Cubic Cr6WSi from first principles

Cr6WSi was derived from V6WSi (Pm-3) by replacing V by Cr.

Our DFT code relaxed the cell in r2SCAN, with our DFT code's soft PAW datasets, plane waves to 500 eV, Gaussian smearing of 0.1 eV. A copy was also relaxed with the hybrid HSE06 (our DFT code) and PBEsol (our DFT code).

Computing times, on virtual CPUs of a shared AMD EPYC server
Method | k-points | One run
r2SCAN (our DFT code) | 8×8×8 | 34 s on 1 CPU
PBEsol (our DFT code) | 8×8×8 | 18 s on 1 CPU
r2SCAN+rVV10 (our DFT code) | 8×8×8 | 28 s on 1 CPU
HSE06 (our DFT code) | 7×7×7 | 43 s on 4 CPUs
HSEsol (our DFT code) | 7×7×7 | 31 s on 4 CPUs
RPA@r2SCAN (VASP) | n/a | not given
PBEsol+DMFT (w2dynamics) | 12×12×12 | not given
One run is the wall time to compute the 8-atom cell from scratch, at fixed geometry with those k-points, plus any analysis of its bands, orbitals and charges, which differs between methods. The RPA's time for a cell covers about twenty starts of its program, on the primitive cell and several k-meshes, which count as one run. DMFT's k-points and times are for primitive cells, which can have fewer atoms, and one run covers its bands and all the iterations of its loop.

The properties listed below are for a state with no moment on Cr. HSE06 tends to make a metal's bands too wide and its moments too large, so a GGA is often nearer to measurement. The density of states is a broadened average over interpolated bands, and can be 20% or more from the value at the Fermi level itself.

The crystal is cubic (Pm-3). Its primitive cell in POSCAR format:
Cr6WSi
1.0
4.5931 0 0
0 4.5931 0
0 0 4.5931
Si Cr W
1 6 1
Direct
0.5 0.5 0.5
0.2629 0 0.5
0.7371 0 0.5
0.5 0.2629 0
0.5 0.7371 0
0 0.5 0.2629
0 0.5 0.7371
0 0 0

At 0 K, PBEsol finds no imaginary vibration at the zone centre. In r2SCAN it is unstable against its elements. The RPA's numerical error is about 5 meV per atom in a crystal with a clear gap and 15 in one without, or at times three times that, so it doesn't resolve smaller differences. Its formation energies count from magnetic elements whose own energies can be 0.1 to 0.2 eV per atom off. In RPA@r2SCAN (VASP), at the r2SCAN geometry, this crystal's formation energy from the elements is 0.023 eV/atom.

Property | Method and value
Formation energy (eV/atom) | r2SCAN gives 0.190, HSE06 gives 0.806, PBEsol gives −0.046
Volume per atom (Å³) | r2SCAN gives 12.11, HSE06 gives 11.91, PBEsol gives 11.96
Bulk modulus (GPa) | r2SCAN gives 265, HSE06 gives 281, PBEsol gives 265
Density of states at E_F (states/eV per atom) | r2SCAN gives 0.89, HSE06 gives 0.40, PBEsol gives 0.98
Shear modulus (GPa) | r2SCAN gives 113, HSE06 gives 112, PBEsol gives 109
Debye temperature from elasticity (K) | r2SCAN gives 515, HSE06 gives 512, PBEsol gives 505

It has no band gap in r2SCAN, and the states at the Fermi level are mainly Cr d. It has none in HSE06 or HSEsol either. The machine-learned potential SevenNet-0 disagrees on the shear modulus, giving 54 GPa. Dynamical mean-field theory (PBEsol+DMFT in w2dynamics; U = 4.5 eV and J = 0.7 eV on Cr d) describes the paramagnet at 600 K. Such results depend on U and J. The paramagnet is a Fermi liquid. It has a mass enhancement of 1.3 and no large unscreened d moment.